Relaxed structures: Pb3CdSe2Te2

In Pb3CdSe2Te2, a fraction x of the Se atoms was replaced by S. Every composition used one cell of 24 atoms with 6 of these sites, and the atoms and the lattice relaxed.

Pb3CdSe2Te2 (C2/m), relaxed in r2SCAN (VASP):
{"group": "C2/m", "cell": {"a": 7.654, "b": 4.423, "c": 14.596, "beta": 100.09}, "sites": [["Cd", "2a", 0, 0, 0], ["Pb", "2d", 0, 0.5, 0.5], ["Pb", "4i", 0.2477, 0, 0.7433], ["Se", "4i", 0.1257, 0, 0.3778], ["Te", "4i", 0.1285, 0.5, 0.8834]]}

Pb3CdSe2Te2 (C2/m), relaxed in PBEsol (VASP):
{"group": "C2/m", "cell": {"a": 7.565, "b": 4.371, "c": 14.375, "beta": 100.16}, "sites": [["Cd", "2a", 0, 0, 0], ["Pb", "2d", 0, 0.5, 0.5], ["Pb", "4i", 0.2477, 0, 0.7433], ["Se", "4i", 0.1256, 0, 0.3776], ["Te", "4i", 0.129, 0.5, 0.8841]]}

Pb9Cd3Se4S2Te6 (C2/m), relaxed in PBEsol (VASP):
{"group": "C2/m", "cell": {"a": 7.524, "b": 13.041, "c": 14.289, "beta": 100.13}, "sites": [["Cd", "2b", 0, 0.5, 0], ["Cd", "4g", 0, 0.1667, 0], ["Pb", "2c", 0, 0, 0.5], ["Pb", "4h", 0, 0.3396, 0.5], ["Pb", "4i", 0.2403, 0.5, 0.7402], ["Pb", "8j", 0.2497, 0.3369, 0.2599], ["S", "4i", 0.1286, 0.5, 0.3796], ["Se", "8j", 0.1247, 0.168, 0.3788], ["Te", "4i", 0.1255, 0, 0.8826], ["Te", "8j", 0.1299, 0.3324, 0.8828]]}

Pb3CdSeSTe2 (P1), relaxed in PBEsol (VASP):
24
Lattice="6.5025 -3.752 0.0005 6.5024 3.7518 -0.0018 -0.0014 -2.5056 14.0267" pbc="T T T"
Cd 6.502 -3.752 0.009
Cd 8.671 0.001 0.008
Te 6.478 -1.264 1.639
Te 10.85 -1.275 1.64
Te 2.179 -1.232 1.644
Pb 4.291 -2.532 3.657
Pb 8.667 -2.449 3.657
Pb 6.554 1.223 3.656
Se 6.501 -3.774 5.334
Se 4.35 0.006 5.326
S 8.656 0.005 5.346
Pb 2.21 -1.276 7.05
Pb 10.758 -1.207 7.049
Pb 6.542 -1.279 7.051
S 4.349 -2.493 8.698
S 8.667 -2.519 8.706
Se 6.483 1.261 8.715
Pb 6.501 -3.703 10.349
Pb 4.29 -0.033 10.348
Pb 8.712 -0.027 10.353
Te 2.141 -1.255 12.358
Te 10.847 -1.264 12.357
Te 6.512 -1.223 12.361
Cd 4.333 -2.506 13.984

Pb9Cd3SeS5Te6 (Cm), relaxed in PBEsol (VASP):
{"group": "Cm", "cell": {"a": 7.463, "b": 12.935, "c": 14.165, "beta": 100.16}, "sites": [["Cd", "2a", 0.1654, 0.5, 0.9966], ["Cd", "4b", 0.1668, 0.1668, 0.0005], ["Pb", "2a", 0.1734, 0, 0.5024], ["Pb", "2a", 0.4108, 0.5, 0.7343], ["Pb", "2a", 0.4138, 0, 0.2637], ["Pb", "4b", 0.1641, 0.3303, 0.5025], ["Pb", "4b", 0.4115, 0.1665, 0.735], ["Pb", "4b", 0.4249, 0.3297, 0.2637], ["S", "2a", 0.0424, 0.5, 0.619], ["S", "4b", 0.0393, 0.1656, 0.6197], ["S", "4b", 0.2942, 0.1666, 0.3826], ["Se", "2a", 0.2935, 0.5, 0.381], ["Te", "2a", 0.0349, 0, 0.1183], ["Te", "2a", 0.2931, 0, 0.8799], ["Te", "4b", 0.0408, 0.3352, 0.1186], ["Te", "4b", 0.2947, 0.3324, 0.8799]]}

Pb3CdS2Te2 (C2/m), relaxed in r2SCAN (VASP):
{"group": "C2/m", "cell": {"a": 7.532, "b": 4.352, "c": 14.336, "beta": 100.13}, "sites": [["Cd", "2a", 0, 0, 0], ["Pb", "2d", 0, 0.5, 0.5], ["Pb", "4i", 0.2446, 0, 0.7344], ["S", "4i", 0.1271, 0, 0.3821], ["Te", "4i", 0.1273, 0.5, 0.8795]]}

Pb3CdS2Te2 (C2/m), relaxed in PBEsol (VASP):
{"group": "C2/m", "cell": {"a": 7.448, "b": 4.298, "c": 14.125, "beta": 100.11}, "sites": [["Cd", "2a", 0, 0, 0], ["Pb", "2d", 0, 0.5, 0.5], ["Pb", "4i", 0.2449, 0, 0.734], ["S", "4i", 0.1275, 0, 0.382], ["Te", "4i", 0.1265, 0.5, 0.88]]}
